Relaxed structures: FeI2

Biaxial strain was applied to FeI2 in the (0001) plane. Positive strain is tensile. The atoms and the rest of the lattice relaxed, so that the only stress is the imposed one.

FeI2 (P-3m1), +1% biaxial strain in the (0001) plane, spin-polarized, relaxed in rev-vdW-DF2 (VASP):
{"group": "P-3m1", "cell": {"a": 3.998, "c": 6.585}, "sites": [["Fe", "1a", 0, 0, 0], ["I", "2d", "1/3", "2/3", 0.7563]]}

FeI2 (P-3m1), +2% biaxial strain in the (0001) plane, spin-polarized, relaxed in rev-vdW-DF2 (VASP):
{"group": "P-3m1", "cell": {"a": 4.038, "c": 6.544}, "sites": [["Fe", "1a", 0, 0, 0], ["I", "2d", "1/3", "2/3", 0.757]]}

FeI2 (P-3m1), +3% biaxial strain in the (0001) plane, spin-polarized, relaxed in rev-vdW-DF2 (VASP):
{"group": "P-3m1", "cell": {"a": 4.077, "c": 6.497}, "sites": [["Fe", "1a", 0, 0, 0], ["I", "2d", "1/3", "2/3", 0.7575]]}

FeI2 (P-3m1), +3% biaxial strain in the (0001) plane, other dimensions held, spin-polarized, relaxed in rev-vdW-DF2 (VASP):
{"group": "P-3m1", "cell": {"a": 4.077, "c": 6.612}, "sites": [["Fe", "1a", 0, 0, 0], ["I", "2d", "1/3", "2/3", 0.7608]]}
